Relaxed structures: Cu2MnGeSe4

In Cu2MnGeSe4, a fraction x of the Cu atoms was replaced by Au. Every composition used one cell of 8 atoms with 2 of these sites, and the atoms and the lattice relaxed.

Cu2MnGeSe4 (I-42m), spin-polarized, relaxed in vdW-DF2 (VASP):
{"group": "I-42m", "cell": {"a": 5.872, "c": 11.68}, "sites": [["Cu", "4d", 0, 0.5, 0.25], ["Ge", "2b", 0, 0, 0.5], ["Mn", "2a", 0, 0, 0], ["Se", "8i", 0.2464, 0.2464, 0.1298]]}

CuAuMnGeSe4 (I-4), spin-polarized, relaxed in PBEsol (our DFT code):
{"group": "I-4", "cell": {"a": 5.708, "c": 11.237}, "sites": [["Au", "2d", 0, 0.5, 0.75], ["Cu", "2c", 0, 0.5, 0.25], ["Ge", "2b", 0, 0, 0.5], ["Mn", "2a", 0, 0, 0], ["Se", "8g", 0.2328, 0.7389, 0.375]]}

CuAuMnGeSe4 (I-4), spin-polarized, relaxed in vdW-DF2 (VASP):
{"group": "I-4", "cell": {"a": 5.989, "c": 11.952}, "sites": [["Au", "2d", 0, 0.5, 0.75], ["Cu", "2c", 0, 0.5, 0.25], ["Ge", "2b", 0, 0, 0.5], ["Mn", "2a", 0, 0, 0], ["Se", "8g", 0.2235, 0.2541, 0.1237]]}

CuAuMnGeSe4 (I-4), spin-polarized, relaxed in HSE06 (our DFT code):
{"group": "I-4", "cell": {"a": 5.804, "c": 11.409}, "sites": [["Au", "2d", 0, 0.5, 0.75], ["Cu", "2c", 0, 0.5, 0.25], ["Ge", "2b", 0, 0, 0.5], ["Mn", "2a", 0, 0, 0], ["Se", "8g", 0.2226, 0.7524, 0.3766]]}

Au2MnGeSe4 (I-42m), spin-polarized, unstable to distortion according to a learned potential, relaxed in vdW-DF2 (VASP) (doubtful):
{"group": "I-42m", "cell": {"a": 6.063, "c": 12.414}, "sites": [["Au", "4d", 0, 0.5, 0.25], ["Ge", "2b", 0, 0, 0.5], ["Mn", "2a", 0, 0, 0], ["Se", "8i", 0.2339, 0.2339, 0.1167]]}
